Hexagonal NbMo3Co3 from first principles

This crystal was derived from Mo4Co3 (P6/mmm) by replacing 25% of the Mo by Nb in an ordered pattern.

Structure relaxed by r2SCAN in our DFT code. Also run on that structure: RPA@r2SCAN (VASP). Relaxed separately: the hybrid HSE06 (our DFT code) and PBEsol (our DFT code).

Computing times, on virtual CPUs of a shared AMD EPYC server
Method | k-points | One run
r2SCAN (our DFT code) | 10×10×8 | 76 s on 1 CPU
PBEsol (our DFT code) | 10×10×8 | 51 s on 1 CPU
HSE06 (our DFT code) | 8×8×7 | 1.9 min on 6 CPUs
RPA@r2SCAN (VASP) | n/a | not given
One run is the wall time to compute the 7-atom cell from scratch, at fixed geometry with those k-points, plus any analysis of its bands, orbitals and charges, which differs between methods. The RPA's time for a cell covers about twenty starts of its program, on the primitive cell and several k-meshes, which count as one run.

The properties listed below are for a state with no moment on Co. The RPA's numerical error is about 5 meV per atom in a crystal with a clear gap and 15 in one without, or at times three times that, so it doesn't resolve smaller differences. Its formation energies count from magnetic elements whose own energies can be 0.1 to 0.2 eV per atom off. HSE06 tends to make a metal's bands too wide and its moments too large, so a GGA is often nearer to measurement. The density of states is a broadened average over interpolated bands, and can be 20% or more from the value at the Fermi level itself.

Hexagonal, P-6m2 (No. 187), with a = 4.776 Å, c = 4.757 Å
Co 3k (0.5020, 0.0039, 1/2)
Nb 1c (1/3, 2/3, 0)
Mo 1e (2/3, 1/3, 0), 2g (0, 0, 0.245)

Property | r2SCAN | HSE06 | PBEsol | RPA@r2SCAN
Formation energy (eV/atom) | 0.055 | 0.328 | −0.085 | −0.021
Volume per atom (Å³) | 13.42 | 13.22 | 13.22 | n/a
Bulk modulus (GPa) | 269 | n/a | 275 | n/a
Density of states within 0.4 eV of E_F (states/eV per atom) | 0.98 | 0.60 | 1.07 | n/a
Shear modulus (GPa) | 134 | n/a | 133 | n/a
Debye temperature from elasticity (K) | 515 | n/a | 512 | n/a

It has no band gap in r2SCAN, and the states at the Fermi level are mainly Co d and Mo d. It has none in HSE06 either.

At 0 K, PBEsol finds no imaginary vibration at the zone centre. In r2SCAN it is unstable against its elements. In RPA@r2SCAN (VASP), at the r2SCAN geometry, this crystal's energy of mixing from Mo4Co3 and Nb4Co3 in the P6/mmm structure is −28.2 meV/atom.